Relaxed structures: Ti4NbN5

Biaxial strain was applied to Ti4NbN5 in the (010) plane. Positive strain is tensile. Indices refer to the conventional cell of the ordered crystal (C2/m). On the cubic axes of the simpler crystal in which Ti and Nb aren't told apart, (010) is of the type {110}. The atoms and the rest of the lattice relaxed, so that the only stress is the imposed one.

Ti4NbN5 (C2/m), -1% biaxial strain in the (010) plane, relaxed in r2SCAN (VASP):
{"group": "C2/m", "cell": {"a": 9.943, "b": 3.04, "c": 7.348, "beta": 119.63}, "sites": [["N", "2a", 0, 0, 0], ["N", "4i", 0.1043, 0.5, 0.3944], ["N", "4i", 0.2038, 0, 0.8062], ["Nb", "2c", 0, 0, 0.5], ["Ti", "4i", 0.1002, 0.5, 0.9009], ["Ti", "4i", 0.2014, 0, 0.2992]]}

Ti4NbN5 (C2/m), -1% biaxial strain in the (010) plane, relaxed in PBEsol (VASP):
{"group": "C2/m", "cell": {"a": 9.865, "b": 3.018, "c": 7.289, "beta": 119.6}, "sites": [["N", "2a", 0, 0, 0], ["N", "4i", 0.104, 0.5, 0.395], ["N", "4i", 0.2035, 0, 0.8058], ["Nb", "2c", 0, 0, 0.5], ["Ti", "4i", 0.1004, 0.5, 0.9014], ["Ti", "4i", 0.2006, 0, 0.2985]]}

Ti4NbN5 (C2/m), +1% biaxial strain in the (010) plane, relaxed in r2SCAN (VASP):
{"group": "C2/m", "cell": {"a": 10.144, "b": 2.996, "c": 7.496, "beta": 119.63}, "sites": [["N", "2a", 0, 0, 0], ["N", "4i", 0.1044, 0.5, 0.394], ["N", "4i", 0.2033, 0, 0.8057], ["Nb", "2c", 0, 0, 0.5], ["Ti", "4i", 0.1, 0.5, 0.9012], ["Ti", "4i", 0.202, 0, 0.2994]]}

Ti4NbN5 (C2/m), +1% biaxial strain in the (010) plane, relaxed in PBEsol (VASP):
{"group": "C2/m", "cell": {"a": 10.064, "b": 2.975, "c": 7.436, "beta": 119.6}, "sites": [["N", "2a", 0, 0, 0], ["N", "4i", 0.104, 0.5, 0.3946], ["N", "4i", 0.203, 0, 0.8053], ["Nb", "2c", 0, 0, 0.5], ["Ti", "4i", 0.1004, 0.5, 0.9019], ["Ti", "4i", 0.2009, 0, 0.2986]]}

Ti4NbN5 (C2/m), +2% biaxial strain in the (010) plane, relaxed in r2SCAN (VASP):
{"group": "C2/m", "cell": {"a": 10.245, "b": 2.978, "c": 7.57, "beta": 119.63}, "sites": [["N", "2a", 0, 0, 0], ["N", "4i", 0.1045, 0.5, 0.3938], ["N", "4i", 0.203, 0, 0.8054], ["Nb", "2c", 0, 0, 0.5], ["Ti", "4i", 0.0999, 0.5, 0.9013], ["Ti", "4i", 0.2022, 0, 0.2997]]}

Ti4NbN5 (C2/m), +2% biaxial strain in the (010) plane, relaxed in PBEsol (VASP):
{"group": "C2/m", "cell": {"a": 10.163, "b": 2.956, "c": 7.51, "beta": 119.6}, "sites": [["N", "2a", 0, 0, 0], ["N", "4i", 0.104, 0.5, 0.3945], ["N", "4i", 0.2027, 0, 0.8049], ["Nb", "2c", 0, 0, 0.5], ["Ti", "4i", 0.1004, 0.5, 0.9021], ["Ti", "4i", 0.201, 0, 0.2987]]}

Ti4NbN5 (C2/m), +2% biaxial strain in the (010) plane, other dimensions held, relaxed in r2SCAN (VASP):
{"group": "C2/m", "cell": {"a": 10.245, "b": 3.018, "c": 7.57, "beta": 119.63}, "sites": [["N", "2a", 0, 0, 0], ["N", "4i", 0.1041, 0.5, 0.3941], ["N", "4i", 0.2031, 0, 0.8052], ["Nb", "2c", 0, 0, 0.5], ["Ti", "4i", 0.1002, 0.5, 0.9016], ["Ti", "4i", 0.2017, 0, 0.2996]]}

Ti4NbN5 (C2/m), +2% biaxial strain in the (010) plane, other dimensions held, relaxed in PBEsol (VASP):
{"group": "C2/m", "cell": {"a": 10.163, "b": 2.996, "c": 7.51, "beta": 119.6}, "sites": [["N", "2a", 0, 0, 0], ["N", "4i", 0.1037, 0.5, 0.3947], ["N", "4i", 0.2028, 0, 0.8047], ["Nb", "2c", 0, 0, 0.5], ["Ti", "4i", 0.1005, 0.5, 0.9024], ["Ti", "4i", 0.2008, 0, 0.2989]]}
